Relaxed structures: ZnCl2

In ZnCl2, every Zn atom was replaced by Mg, Co, Cd or Hg. Each began in the structure of ZnCl2, and the atoms and the lattice relaxed within its symmetry.

ZnCl2 (I-42d), relaxed in PBE (VASP) (doubtful):
{"group": "I-42d", "cell": {"a": 5.842, "c": 10.073}, "sites": [["Cl", "8d", 0.2149, 0.75, 0.125], ["Zn", "4a", 0, 0, 0]]}

MgCl2 (I-42d), relaxed in PBE (VASP):
{"group": "I-42d", "cell": {"a": 6.199, "c": 10.323}, "sites": [["Cl", "8d", 0.1981, 0.75, 0.125], ["Mg", "4a", 0, 0, 0]]}

CoCl2 (I-42d), spin-polarized, not the ground state, relaxed in PBE (VASP):
{"group": "I-42d", "cell": {"a": 5.807, "c": 9.899}, "sites": [["Cl", "8d", 0.2086, 0.75, 0.125], ["Co", "4a", 0, 0, 0]]}

CdCl2 (I-42d), relaxed in PBE (VASP):
{"group": "I-42d", "cell": {"a": 6.043, "c": 11.316}, "sites": [["Cd", "4a", 0, 0, 0], ["Cl", "8d", 0.235, 0.75, 0.125]]}

HgCl2 (I-42d), unstable to distortion according to a learned potential, relaxed in PBE (VASP):
{"group": "I-42d", "cell": {"a": 6.377, "c": 10.819}, "sites": [["Cl", "8d", 0.2295, 0.75, 0.125], ["Hg", "4a", 0, 0, 0]]}
